Relaxed structures: Pb6S5Te

In Pb6S5Te, a fraction x of the Te atoms was replaced by Se. Every composition used one cell of 24 atoms with 2 of these sites, and the atoms and the lattice relaxed.

Pb6S5Te (C2/m), relaxed in PBEsol (VASP):
{"group": "C2/m", "cell": {"a": 7.343, "b": 12.756, "c": 7.367, "beta": 109.92}, "sites": [["Pb", "4i", 0.238, 0.5, 0.2618], ["Pb", "8j", 0.2385, 0.3248, 0.7436], ["S", "2d", 0, 0.5, 0.5], ["S", "4g", 0, 0.3296, 0], ["S", "4h", 0, 0.1581, 0.5], ["Te", "2a", 0, 0, 0]]}

Pb12S10TeSe (C2/m), relaxed in HSE06 (VASP):
{"group": "C2/m", "cell": {"a": 14.139, "b": 12.813, "c": 7.379, "beta": 99.91}, "sites": [["Pb", "4i", 0.1287, 0, 0.3801], ["Pb", "4i", 0.1318, 0.5, 0.8938], ["Pb", "8j", 0.124, 0.1699, 0.8698], ["Pb", "8j", 0.129, 0.3252, 0.3683], ["S", "4g", 0, 0.3286, 0], ["S", "4h", 0, 0.1678, 0.5], ["S", "4i", 0.2484, 0, 0.7422], ["S", "8j", 0.248, 0.3386, 0.7535], ["Se", "2a", 0, 0, 0], ["Te", "2d", 0, 0.5, 0.5]]}

Pb12S10TeSe (C2/m), relaxed in PBEsol (VASP):
{"group": "C2/m", "cell": {"a": 13.998, "b": 12.672, "c": 7.31, "beta": 99.66}, "sites": [["Pb", "4i", 0.1277, 0, 0.3796], ["Pb", "4i", 0.1303, 0.5, 0.8958], ["Pb", "8j", 0.1249, 0.1698, 0.87], ["Pb", "8j", 0.1297, 0.3248, 0.369], ["S", "4g", 0, 0.329, 0], ["S", "4h", 0, 0.1673, 0.5], ["S", "4i", 0.2483, 0, 0.7419], ["S", "8j", 0.2476, 0.3392, 0.754], ["Se", "2a", 0, 0, 0], ["Te", "2d", 0, 0.5, 0.5]]}

Pb12S10TeSe (C2/m), relaxed in r2SCAN (VASP):
{"group": "C2/m", "cell": {"a": 14.169, "b": 12.836, "c": 7.398, "beta": 99.72}, "sites": [["Pb", "4i", 0.1285, 0, 0.3799], ["Pb", "4i", 0.1318, 0.5, 0.8949], ["Pb", "8j", 0.1241, 0.1699, 0.8697], ["Pb", "8j", 0.1291, 0.3251, 0.3685], ["S", "4g", 0, 0.3283, 0], ["S", "4h", 0, 0.1678, 0.5], ["S", "4i", 0.2484, 0, 0.742], ["S", "8j", 0.248, 0.3391, 0.7541], ["Se", "2a", 0, 0, 0], ["Te", "2d", 0, 0.5, 0.5]]}

Pb6S5Se (C2/m), relaxed in HSE06 (VASP):
{"group": "C2/m", "cell": {"a": 7.348, "b": 12.735, "c": 7.352, "beta": 109.49}, "sites": [["Pb", "4i", 0.246, 0.5, 0.2554], ["Pb", "8j", 0.246, 0.3303, 0.7482], ["S", "2d", 0, 0.5, 0.5], ["S", "4g", 0, 0.332, 0], ["S", "4h", 0, 0.1641, 0.5], ["Se", "2a", 0, 0, 0]]}
